Orthorhombic GdOs2C2 from first principles

The starting structure is that of CeOs2B2 (Fddd), with Ce replaced by Gd, and B replaced by C.

VASP relaxed the atoms and the lattice in PBE+U, with PBE PAW potentials (C, Gd, Os), a 520 eV cutoff, Gaussian smearing of 0.1 eV, U = 6 eV on Gd f and 6×6×6 k-points along the computed cell's own vectors. The spins are collinear and spin–orbit coupling is left out, so no moment has an orbital part. An atom's moment is the part within a sphere round it, so the atoms' moments needn't add up to the cell's. In a test, a search of spin orders like the one below ended with antiparallel spins for three in four known antiferromagnets, and with parallel ones for seven in eight ferromagnets.

Computing times, on virtual CPUs of a shared server
Method | k-points | Work | Runs | Total CPU time
PBE+U (VASP) | 6×6×6 | 1 cell of 10 atoms, relaxed | 7 | 7 h
A total includes any relaxation, mostly from another method's geometry, and further runs for band edges, spin states, other properties or references, whose cells and meshes can differ.

The PBE+U formation energy is against the pure elements, each relaxed by the same method, and has no fitted corrections. In a test on known compounds, such values lay typically 0.05 eV per atom from measured enthalpies, and over 0.18 in one case of ten.

The crystal is orthorhombic, Fddd (No. 70, origin choice 1), with a = 6.336 Å, b = 9.207 Å, c = 9.689 Å. These and the sites are of the conventional cell, and the computed one has 10 atoms.

Element | Site | Position | Spin moment in PBE+U (μB)
C | 16f | 0, 0.3151, 0 | 0.00
Gd | 8a | 0, 0, 0 | 6.93
Os | 16g | 0, 0, 0.3622 | 0.01

Net spin moment of the 10-atom cell: PBE+U gives 14.59 μB
Formation energy: PBE+U gives 0.078 eV/atom
Volume: PBE+U gives 14.13 Å³ per atom

In PBE+U the state given has parallel spins, and no gap or one of under 0.1 eV. Its spins started with sizes of 7 μB on Gd. The crystal was first relaxed from a start with parallel spins, and two other patterns of signs were then tried at that geometry. The first state is the one given. The nearest other had antiparallel spins that cancel, and lay 8 meV per atom of Gd above it. So small a difference leaves the true order open. The relaxation kept the symmetry of the atoms and their starting spins. Any distortions of under 0.02 Å were then averaged out.

As the formation energy is positive, the crystal is unstable against its elements in this method.